Monoclinic Li3Ag2O4 from first principles

Li3Ag2O4 was derived from Li3Cu2O4 (C2/m) by replacing Cu by Ag.

The geometry is from PBEsol (VASP, 520 eV cutoff) under symmetry constraints. Values from the machine-learned potential MACE-MPA-0, r2SCAN (VASP) and BEEF-vdW (VASP) follow a separate relaxation.

Computing times, on virtual CPUs of a shared Intel Xeon server
Method | k-points | One run
PBEsol (VASP) | 12×12×12 | 1.8 min on 12 CPUs
BEEF-vdW (VASP) | 12×12×12 | 2.1 min on 12 CPUs
r2SCAN (VASP) | 12×12×12 | 6.1 min on 16 CPUs
MACE-MPA-0 | n/a | under 1 s on 1 CPU
One run is the wall time to compute the 9-atom cell from scratch, at fixed geometry with those k-points, plus any analysis of its bands, orbitals and charges, which differs between methods.

A machine-learned potential finds that this structure, once disturbed, distorts and gains at least 7 meV per atom. BEEF-vdW is a GGA with nonlocal correlation for dispersion forces, fitted with surface chemistry in mind. The density of states is a broadened average over interpolated bands, and can be 20% or more from the value at the Fermi level itself.

{"space_group": "C2/m (No. 12)", "abc_angstrom": [10.392, 3.008, 7.267], "angles": [90, 120.01, 90], "sites": [["Li", "2a", 0, 0, 0], ["Li", "4i", 0.3572, 0, 0.6253], ["O", "4i", 0.2435, 0, 0.3163], ["O", "4i", 0.4442, 0, 0.1582], ["Ag", "4i", 0.1567, 0, 0.7653]]}

At 0 K, MACE-MPA-0 finds it unstable, with imaginary vibration in a supercell of 18 atoms (down to 60i cm⁻¹).

Property | PBEsol | MACE-MPA-0 | r2SCAN | BEEF-vdW
Formation energy (eV/atom) | −1.053 | −1.117 | −1.138 | −1.051
Volume per atom (Å³) | 10.93 | 11.45 | 10.94 | 11.71
Bulk modulus (GPa) | n/a | 64 | n/a | n/a
Density of states within 0.4 eV of E_F (states/eV per atom) | 0.43 | n/a | 0.44 | 0.45

It has no band gap in PBEsol, and the states at the Fermi level are mainly O p and Ag d. SOGGA11 in the program VASP has no result, as it relaxes the crystal to another structure.